Computed properties of Sr2MnWO6 (I4/m)

This crystal was modelled from Sr2MnTeO6 (I4/m) by replacing Te by W.

Method
Our DFT code relaxed the cell in r2SCAN, with our DFT code's soft PAW datasets, plane waves to 500 eV, Gaussian smearing of 0.1 eV. A copy was also relaxed with the hybrid HSE06 (our DFT code) and PBEsol (our DFT code).

Computing times, on virtual CPUs of a shared Intel Xeon server
Method | k-points | One run
r2SCAN (our DFT code) | 7×7×7 | 3.3 min on 2 CPUs
PBEsol (our DFT code) | 7×7×7 | 3.2 min on 1 CPU
r2SCAN+rVV10 (our DFT code) | 7×7×7 | 2.1 min on 2 CPUs
PBE0-1/3 (VASP) | 3×3×3 | not given
HSE06 (our DFT code) | 7×7×7 | 2.8 min on 8 CPUs
PBEsol+DMFT (w2dynamics) | 8×8×8 | not given
One run is the wall time to compute the 10-atom cell from scratch, at fixed geometry with those k-points, plus any analysis of its bands, orbitals and charges, which differs between methods. Semilocal runs correct the energies, forces and stresses of PBE0-1/3 (VASP) for a coarse k-mesh, and a single run's time leaves them out. DMFT's k-points and times are for primitive cells, which can have fewer atoms, and one run covers its bands and all the iterations of its loop.

Spin-orbit coupling is left out of the properties listed below, though the crystal holds W. The formation energy's elemental references include antiferromagnetic fcc Mn. Bulk Sr2MnWO6 was computed with parallel spins. At its relaxed geometry under PBEsol, the lower of two antiparallel starts ends about 25 meV per magnetic atom lower, so the moment, gap and stability given are not the ground state's.

Properties
Band gap (eV): r2SCAN gives 0.75, HSE06 gives 2.44, PBEsol gives 0.00
Formation energy (eV/atom): r2SCAN gives −2.788, HSE06 gives −2.604, PBEsol gives −2.520
Spin moment per atom (μB): r2SCAN gives 0.50, HSE06 gives 0.50, PBEsol gives 0.44
Volume per atom (Å³): r2SCAN gives 12.84, HSE06 gives 12.89, PBEsol gives 12.34

In r2SCAN the valence edge is mainly Mn d and O p. PBE0-1/3 typically makes a semiconductor's gap 1.1 eV too wide. The hybrid PBE0-1/3 in the program VASP disagrees on the band gap, giving 3.92 eV. Dynamical mean-field theory (PBEsol+DMFT in w2dynamics; U = 6.8 eV and J = 0.76 eV on Mn d; a static U of 8 eV on O p) describes the paramagnet at 600 K. Such results depend on U and J, and a gap is typically 0.6 eV off. The paramagnet is an insulator, whose states are 56% Mn d just below the gap and 1% just above. It has a gap of about 2.3 eV and unscreened d moments of up to 4.8 μB.

Experiment
A sample of this composition has been made, with a cell that fits P21/c (Muñoz et al., 2002).

Stability
At 0 K, r2SCAN finds it unstable in this magnetic order.

Structure
Tetragonal, I4/m (No. 87), with a = 5.623 Å, c = 8.126 Å
O 4e (0, 0, 0.263), 8h (0.214, 0.313, 0)
Mn 2a (0, 0, 0)
Sr 4d (0, 1/2, 1/4)
W 2b (0, 0, 1/2)